IrCoPbO6 (P-31m)

This crystal was built from IrCoPbO6 (P312) by rearranging the Co and Ir atoms into a pattern of space group P-31m. Under r2SCAN, the cell relaxed in another spin state than its last run found. The relaxed state has a net moment of 1.2 μB per cell, against 4.1, and lies 0.145 eV per cell higher. The last r2SCAN run on this cell left a stress of 0.9 GPa, so it isn't at rest in the electronic state that this run found.

We optimised the atoms and lattice with plane-wave r2SCAN in VASP, keeping the symmetry. We then ran the hybrid HSE06 (VASP) on the result. For comparison we relaxed it with PBEsol (Quantum ESPRESSO).

Computing times, on virtual CPUs of a shared Intel Xeon server
Method | k-points | One run
r2SCAN (VASP) | 7×7×3 | not given
r2SCAN (GPAW) | 7×7×3 | 65 min on 8 CPUs
PBEsol (Quantum ESPRESSO) | 7×7×3 | not given
mBEEF (VASP) | 7×7×3 | not given
HSE06 (VASP) | 4×4×2 | not given
One run is the wall time to compute the 18-atom cell from scratch, at fixed geometry with those k-points, plus any analysis of its bands, orbitals and charges, which differs between methods.

r2SCAN tends to overstate a metal's moments. The density of states is a broadened average over interpolated bands, and can be 20% or more from the value at the Fermi level itself. Bulk IrCoPbO6 (P-31m order) was computed with parallel spins. At its relaxed geometry under PBEsol, one antiparallel start ends within 15 meV per magnetic atom, so the true order is left open. That test may not hold for r2SCAN, which finds much larger moments. A review of the runs doubts the volume per atom from r2SCAN (VASP), as the cell may not be fully relaxed.

data_IrCoPbO6
_symmetry_space_group_name_H-M 'P-31m'
_symmetry_Int_Tables_number 162
_cell_length_a 5.033
_cell_length_b 5.033
_cell_length_c 9.424
_cell_angle_alpha 90
_cell_angle_beta 90
_cell_angle_gamma 120
loop_
_atom_site_label
_atom_site_fract_x
_atom_site_fract_y
_atom_site_fract_z
O1 0 0.6167 0.108
O2 0 0.3544 0.3824
Co1 0.3333 0.6667 0
Ir1 0.3333 0.6667 0.5
Pb1 0 0 0.2207

Method | Formation energy (eV/atom) | Spin moment per atom (μB) | Volume per atom (Å³) | Density of states within 0.4 eV of E_F (states/eV per atom)
r2SCAN | −0.963 | 0.23 | 11.49 | 0.47
HSE06 | n/a | 0.14 | n/a | n/a
PBEsol | n/a | 0.09 | n/a | 0.68

It has no band gap in r2SCAN, and the states at the Fermi level are mainly O p, Co d and Ir d. The machine-learned potential MACE-MPA-0 disagrees on the volume per atom, giving 12.33 Å³.

At 0 K, the machine-learned potential MACE-MPA-0 finds no imaginary vibration in a supercell of 72 atoms. In r2SCAN another ordering, of space group P312, lies 43 meV/atom lower.